Relaxed structures: InGa2P3

Films of InGa2P3 with (010) faces were cut to different thicknesses. Each has the bulk's composition, and bare surfaces. Indices refer to the conventional cell of the ordered crystal (Imm2). The in-plane lattice was held at the bulk's, and all atoms relaxed.

The (010) surface of InGa2P3 (Imm2), 5.9 Å film, relaxed in PBEsol (VASP):
6
Lattice="3.9367 0 0 0 5.5948 0 0 0 17.148" pbc="T T F"
P 1.968 4.273 6.297
Ga 0 5.372 6.926
P 0 1.45 8.574
In 1.968 3.037 8.574
Ga 0 5.372 10.222
P 1.968 4.273 10.851

The (010) surface of InGa2P3 (Imm2), 11.8 Å film, relaxed in PBEsol (VASP):
12
Lattice="3.9367 0 0 0 5.5948 0 0 0 23.0636" pbc="T T F"
P 1.968 4.222 6.278
Ga 0 5.275 6.987
In 1.968 2.905 8.472
P 0 1.347 8.608
Ga 0 0.088 10.618
P 1.968 4.346 10.602
Ga 1.968 2.886 12.445
P 0 1.549 12.462
P 1.968 4.144 14.456
In 0 0.108 14.591
Ga 1.968 2.478 16.077
P 0 1.425 16.786

The (010) surface of InGa2P3 (Imm2), 17.7 Å film, relaxed in PBEsol (VASP):
18
Lattice="3.9367 0 0 0 5.5948 0 0 0 28.9792" pbc="T T F"
P 1.968 4.184 6.286
Ga 0 5.242 6.984
In 1.968 2.879 8.489
P 0 1.319 8.597
Ga 0 0.059 10.599
P 1.968 4.317 10.621
P 0 1.536 12.426
Ga 1.968 2.863 12.479
In 0 0.062 14.49
P 1.968 4.095 14.49
Ga 1.968 2.863 16.5
P 0 1.536 16.554
Ga 0 0.059 18.381
P 1.968 4.317 18.358
P 0 1.319 20.383
In 1.968 2.879 20.49
Ga 0 5.242 21.995
P 1.968 4.184 22.693
